Relaxed structures: CaCN2

In CaCN2, every N atom was replaced by P or As. Each began in the structure of CaCN2, and the atoms and the lattice relaxed within its symmetry.

CaCN2 (R-3m), relaxed in LDA (SIESTA):
{"group": "R-3m", "cell": {"a": 3.608, "c": 14.703}, "sites": [["C", "3b", 0, 0, 0.5], ["Ca", "3a", 0, 0, 0], ["N", "6c", 0, 0, 0.415]]}

CaCP2 (R-3m), relaxed in PBEsol (Quantum ESPRESSO):
{"group": "R-3m", "cell": {"a": 4.585, "c": 17.263}, "sites": [["C", "3b", 0, 0, 0.5], ["Ca", "3a", 0, 0, 0], ["P", "6c", 0, 0, 0.4048]]}

CaCP2 (R-3m), relaxed in LDA (SIESTA):
{"group": "R-3m", "cell": {"a": 4.522, "c": 17.175}, "sites": [["C", "3b", 0, 0, 0.5], ["Ca", "3a", 0, 0, 0], ["P", "6c", 0, 0, 0.4038]]}

CaCAs2 (R-3m), relaxed in LDA (SIESTA):
{"group": "R-3m", "cell": {"a": 4.649, "c": 18.027}, "sites": [["As", "6c", 0, 0, 0.402], ["C", "3b", 0, 0, 0.5], ["Ca", "3a", 0, 0, 0]]}
